Relaxed structures: TaVWN3

The amount of Nb in TaVWN3 was varied, by putting it in place of one Ta atom in cells of 36 and 24 atoms. In each cell the atoms and the lattice relaxed.

TaVWN3 (P-6), relaxed in PBEsol (Quantum ESPRESSO):
{"group": "P-6", "cell": {"a": 5.058, "c": 2.8}, "sites": [["N", "3j", 0.0522, 0.3244, 0], ["Ta", "1d", "1/3", "2/3", 0.5], ["V", "1b", 0, 0, 0.5], ["W", "1e", "2/3", "1/3", 0]]}

TaVWN3 (P-6), relaxed in optB88-vdW (CP2K):
{"group": "P-6", "cell": {"a": 5.106, "c": 2.827}, "sites": [["N", "3j", 0.0519, 0.3288, 0], ["Ta", "1d", "1/3", "2/3", 0.5], ["V", "1b", 0, 0, 0.5], ["W", "1e", "2/3", "1/3", 0]]}

Nb substituting for Ta in TaVWN3 (P-6), 16.7% Nb, relaxed in r2SCAN (VASP):
{"group": "R3", "cell": {"a": 8.834, "c": 16.88}, "sites": [["N", "9b", 0.0747, 0.8672, 0], ["N", "9b", 0.0747, 0.8673, 0.8335], ["N", "9b", 0.0748, 0.8676, 0.6666], ["N", "9b", 0.0748, 0.8676, 0.4999], ["N", "9b", 0.075, 0.8666, 0.1662], ["N", "9b", 0.075, 0.8667, 0.3337], ["Nb", "3a", 0, 0, 0.25], ["Ta", "3a", 0, 0, 0.0836], ["Ta", "3a", 0, 0, 0.4163], ["Ta", "3a", 0, 0, 0.5832], ["Ta", "3a", 0, 0, 0.7501], ["Ta", "3a", 0, 0, 0.9168], ["V", "9b", 0.0001, 0.666, 0.9166], ["V", "9b", 0.0004, 0.6669, 0.4166], ["W", "9b", 0.0001, 0.3335, 0.0001], ["W", "9b", 0.0001, 0.3336, 0.8332]]}

Nb substituting for Ta in TaVWN3 (P-6), 16.7% Nb, relaxed in PBEsol (Quantum ESPRESSO):
{"group": "R3", "cell": {"a": 8.765, "c": 16.785}, "sites": [["N", "9b", 0.0734, 0.8655, 0.3333], ["N", "9b", 0.0734, 0.8655, 0.1668], ["N", "9b", 0.0735, 0.8658, 0.8333], ["N", "9b", 0.0735, 0.8658, 0], ["N", "9b", 0.0736, 0.8649, 0.4996], ["N", "9b", 0.0736, 0.8649, 0.667], ["Nb", "3a", 0, 0, 0.5833], ["Ta", "3a", 0, 0, 0.0834], ["Ta", "3a", 0, 0, 0.2501], ["Ta", "3a", 0, 0, 0.417], ["Ta", "3a", 0, 0, 0.7496], ["Ta", "3a", 0, 0, 0.9166], ["V", "9b", 0.0001, 0.6661, 0.25], ["V", "9b", 0.0004, 0.6668, 0.75], ["W", "9b", 0.0001, 0.3336, 0.1666], ["W", "9b", 0.0001, 0.3332, 0.6668]]}

Nb substituting for Ta in TaVWN3 (P-6), 16.7% Nb, relaxed in optB88-vdW (CP2K):
{"group": "R3", "cell": {"a": 8.853, "c": 16.963}, "sites": [["N", "9b", 0.0751, 0.8686, 0.3332], ["N", "9b", 0.0751, 0.8686, 0.1669], ["N", "9b", 0.0752, 0.869, 0], ["N", "9b", 0.0754, 0.8691, 0.8333], ["N", "9b", 0.0758, 0.8672, 0.499], ["N", "9b", 0.0759, 0.8673, 0.6676], ["Nb", "3a", 0, 0, 0.5833], ["Ta", "3a", 0, 0, 0.0834], ["Ta", "3a", 0, 0, 0.2501], ["Ta", "3a", 0, 0, 0.4168], ["Ta", "3a", 0, 0, 0.7498], ["Ta", "3a", 0, 0, 0.9166], ["V", "9b", 0, 0.6657, 0.25], ["V", "9b", 0.0007, 0.6668, 0.75], ["W", "9b", 0.0001, 0.3335, 0.1665], ["W", "9b", 0.0002, 0.3334, 0.6669]]}

Nb substituting for Ta in TaVWN3 (P-6), 25% Nb, relaxed in r2SCAN (VASP):
{"group": "P-6", "cell": {"a": 5.098, "c": 11.259}, "sites": [["N", "6l", 0.0063, 0.3912, 0.375], ["N", "6l", 0.0086, 0.3916, 0.1255], ["Nb", "1e", "2/3", "1/3", 0], ["Ta", "1f", "2/3", "1/3", 0.5], ["Ta", "2i", "2/3", "1/3", 0.2495], ["V", "1c", "1/3", "2/3", 0], ["V", "1d", "1/3", "2/3", 0.5], ["V", "2h", "1/3", "2/3", 0.2505], ["W", "2g", 0, 0, 0.1256], ["W", "2g", 0, 0, 0.375]]}

Nb substituting for Ta in TaVWN3 (P-6), 25% Nb, relaxed in PBEsol (Quantum ESPRESSO):
{"group": "P-6", "cell": {"a": 5.059, "c": 11.193}, "sites": [["N", "6l", 0.0086, 0.3943, 0.375], ["N", "6l", 0.0107, 0.3946, 0.1254], ["Nb", "1e", "2/3", "1/3", 0], ["Ta", "1f", "2/3", "1/3", 0.5], ["Ta", "2i", "2/3", "1/3", 0.2494], ["V", "1c", "1/3", "2/3", 0], ["V", "1d", "1/3", "2/3", 0.5], ["V", "2h", "1/3", "2/3", 0.2504], ["W", "2g", 0, 0, 0.1254], ["W", "2g", 0, 0, 0.3749]]}

Nb substituting for Ta in TaVWN3 (P-6), 25% Nb, relaxed in optB88-vdW (CP2K):
{"group": "P-6", "cell": {"a": 5.11, "c": 11.318}, "sites": [["N", "6l", 0.004, 0.3893, 0.3753], ["N", "6l", 0.0082, 0.3901, 0.1265], ["Nb", "1e", "2/3", "1/3", 0], ["Ta", "1f", "2/3", "1/3", 0.5], ["Ta", "2i", "2/3", "1/3", 0.2497], ["V", "1c", "1/3", "2/3", 0], ["V", "1d", "1/3", "2/3", 0.5], ["V", "2h", "1/3", "2/3", 0.2512], ["W", "2g", 0, 0, 0.126], ["W", "2g", 0, 0, 0.3753]]}
